Computed properties of BaY2Se3 (P-3m1)

BaY2Se3 was built from BaY2S3 (P-3m1) by replacing S by Se, then rearranging the Y and Ba atoms into a pattern of space group P-3m1.

Method
We optimised the atoms and lattice with plane-wave r2SCAN in VASP, keeping the symmetry. We then ran the hybrid HSE06 (VASP) on the result. For comparison we relaxed it with PBEsol (VASP) and the machine-learned potential SevenNet-0.

Computing times, on virtual CPUs of a shared AMD EPYC server
Method | k-points | One run
r2SCAN (VASP) | 8×8×2 | not given
r2SCAN (GPAW) | 8×8×2 | 11 min on 8 CPUs
PBEsol (VASP) | 8×8×2 | not given
r2SCAN+rVV10 (VASP) | 8×8×2 | not given
TM (VASP) | 8×8×2 | not given
HSE06 (VASP) | 8×8×2 | not given
SevenNet-0 | n/a | under 1 s on 1 CPU
One run is the wall time to compute the 12-atom cell from scratch, at fixed geometry with those k-points, plus any analysis of its bands, orbitals and charges, which differs between methods. HSE06 (VASP) takes its exact exchange from every second k-point along each axis.

An atom moved by 1.0 Å as the cell relaxed, so its bonds may not be those that it was built with. HSE06 tends to make a metal's bands too wide and its moments too large, so a GGA is often nearer to measurement. The density of states is a broadened average over interpolated bands, and can be 20% or more from the value at the Fermi level itself.

Properties
Property | r2SCAN | HSE06 | PBEsol | SevenNet-0
Formation energy (eV/atom) | −2.109 | n/a | −1.900 | −1.864
Volume per atom (Å³) | 27.32 | n/a | 26.28 | 28.26
Bulk modulus (GPa) | n/a | n/a | n/a | 54
Density of states within 0.4 eV of E_F (states/eV per atom) | 0.39 | 0.33 | 0.39 | n/a

It has no band gap in r2SCAN, and the states at the Fermi level are mainly Y d. It has none in HSE06 either.

Stability
At 0 K, SevenNet-0 finds no imaginary vibration in a supercell of 48 atoms. In r2SCAN another ordering, of space group P-3m1, lies 20 meV/atom lower.

Structure
The crystal is trigonal (P-3m1). Its primitive cell in extended XYZ format, in Å:
12
Lattice="-4.237 -0.0045 0 2.1146 3.6717 0.0017 0 0.01 -21.0896" pbc="T T T"
Se 0 0.007 -15.817
Se 0 0.002 -5.272
Se -0.003 2.452 -12.642
Se -0.003 2.447 -1.066
Se -2.12 1.23 -18.99
Se -2.12 1.225 -9.477
Y -0.003 2.454 -17.427
Y -2.12 1.228 -14.206
Y 0 0.01 -20.556
Y 0 0.005 -11.078
Ba -0.003 2.45 -7.319
Ba -2.12 1.222 -3.224